Relaxed structures: CdF2

Biaxial strain was applied to CdF2 in the (001) plane. Positive strain is tensile. The atoms and the rest of the lattice relaxed, so that the only stress is the imposed one.

CdF2 (Fm-3m), -1.2% biaxial strain in the (001) plane, relaxed in PBEsol:
{"group": "I4/mmm", "cell": {"a": 3.761, "c": 5.436}, "sites": [["Cd", "2a", 0, 0, 0], ["F", "4d", 0, 0.5, 0.25]]}

CdF2 (Fm-3m), -2.4% biaxial strain in the (001) plane, relaxed in PBEsol:
{"group": "I4/mmm", "cell": {"a": 3.716, "c": 5.491}, "sites": [["Cd", "2a", 0, 0, 0], ["F", "4d", 0, 0.5, 0.25]]}

CdF2 (Fm-3m), -3.6% biaxial strain in the (001) plane, relaxed in PBEsol:
{"group": "I4/mmm", "cell": {"a": 3.67, "c": 5.55}, "sites": [["Cd", "2a", 0, 0, 0], ["F", "4d", 0, 0.5, 0.25]]}

CdF2 (Fm-3m), -3.6% biaxial strain in the (001) plane, other dimensions held, relaxed in PBEsol:
{"group": "I4/mmm", "cell": {"a": 3.67, "c": 5.384}, "sites": [["Cd", "2a", 0, 0, 0], ["F", "4d", 0, 0.5, 0.25]]}
